Computed properties of FeCu7 (Fm-3m)

This crystal was built from FeIr7 (Fm-3m) by replacing Ir by Cu.

How was it computed?
We optimised the atoms and lattice with plane-wave PBEsol in GPAW, keeping the symmetry. For comparison we relaxed it with the machine-learned potential MACE-MPA-0 and r2SCAN (VASP).

Computing times, on virtual CPUs of a shared Intel Xeon server
Method | k-points | One run
PBEsol (GPAW) | 8×8×8 | 2.6 min on 2 CPUs
r2SCAN (VASP) | 8×8×8 | not given
MACE-MPA-0 | n/a | under 1 s on 1 CPU
PBEsol+DMFT (w2dynamics) | 14×14×14 | not given
One run is the wall time to compute the 8-atom cell from scratch, at fixed geometry with those k-points, plus any analysis of its bands, orbitals and charges, which differs between methods. DMFT's k-points and times are for primitive cells, which can have fewer atoms, and one run covers its bands and all the iterations of its loop.

The density of states is a broadened average over interpolated bands, and can be 20% or more from the value at the Fermi level itself. The spins were started parallel, and another order may lie lower.

What does the calculation predict?
Property | Method and value
Formation energy (eV/atom) | PBEsol gives 0.121, MACE-MPA-0 gives 0.106, r2SCAN gives 0.116
Spin moment per atom (μB) | PBEsol gives 0.32, r2SCAN gives 0.37
Volume per atom (Å³) | PBEsol gives 11.52, MACE-MPA-0 gives 12.12, r2SCAN gives 11.65
Bulk modulus (GPa) | MACE-MPA-0 gives 133
Density of states at E_F (states/eV per atom) | PBEsol gives 0.90, r2SCAN gives 0.82

It has no band gap in PBEsol, and the states at the Fermi level are mainly Fe d and Cu d. Dynamical mean-field theory (PBEsol+DMFT in w2dynamics; U = 6.6 eV and J = 0.82 eV on Fe d) describes the paramagnet at 600 K. Such results depend on U and J. The paramagnet is a bad metal, in which d electrons of Fe scatter too strongly to form quasiparticles, so it has no mass enhancement. It has unscreened d moments of up to 2.4 μB.

What is known of its stability?
At 0 K, MACE-MPA-0 finds no imaginary vibration in a supercell of 64 atoms. In PBEsol it is unstable against its elements.

Where are the atoms?
The crystal is cubic (Fm-3m). Its primitive cell in extended XYZ format, in Å:
8
Lattice="0 3.585 3.585 3.585 0 3.585 3.585 3.585 0" pbc="T T T"
Fe 0 0 0
Cu 3.585 3.585 3.585
Cu 0 1.793 1.793
Cu 1.793 3.585 1.793
Cu 3.585 1.793 1.793
Cu 1.793 0 1.793
Cu 1.793 1.793 3.585
Cu 1.793 1.793 0